NbZr2TiO8 (C222)

NbZr2TiO8 was modelled from HfZr2TiO8 (C222; itself made from TiO2 by substitution) by replacing Hf by Nb.

PBEsol: plane-wave DFT (Quantum ESPRESSO), gave the structure
MACE-MPA-0: machine-learned potential, relaxed for itself
r2SCAN: meta-GGA DFT (VASP), at the PBEsol geometry

Computing times, on virtual CPUs of a shared server
Method | k-points | One run
PBEsol (Quantum ESPRESSO) | 6×6×6 | 4.1 min on 16 CPUs
r2SCAN (VASP) | 6×6×6 | not given
MACE-MPA-0 | n/a | under 1 s on 1 CPU
One run is the wall time to compute the 12-atom cell from scratch, at fixed geometry with those k-points, plus any analysis of its bands, orbitals and charges, which differs between methods.

The density of states is a broadened average over interpolated bands, and can be 20% or more from the value at the Fermi level itself. The orbitals' densities at the program's own Fermi level add up to more than the PBEsol density of states. Two such values in three are over 10% too low, and some by half. PBEsol often misses the gap of magnetic compounds like this one. The spins were started parallel, and another order may lie lower.

The crystal is orthorhombic, C222 (No. 21), with a = 5.570 Å, b = 10.201 Å, c = 5.570 Å. Its sites are O 4h (0, 0.3042, 1/2), 8l (0.249, 0.0387, 0.750), 4g (0, 0.1988, 0); Ti 2c (0, 1/2, 1/2); Zr 4k (1/4, 1/4, 0.744); Nb 2a (0, 0, 0).

Formation energy (eV/atom): PBEsol gives −3.160, MACE-MPA-0 gives −3.178
Spin moment per atom (μB): PBEsol gives 0.04, r2SCAN gives 0.07
Volume per atom (Å³): PBEsol gives 13.19, MACE-MPA-0 gives 13.78
Density of states within 0.4 eV of E_F (states/eV per atom): PBEsol gives 0.31, r2SCAN gives 0.23

It has no band gap in PBEsol, and the states at the Fermi level are mainly Ti d and Nb d. With 8×8×7 k-points in place of 6×6×6, PBEsol gives a spin moment per atom of 0.01 μB.

At 0 K, MACE-MPA-0 finds it unstable, with imaginary vibration at the zone centre (down to 65i cm⁻¹).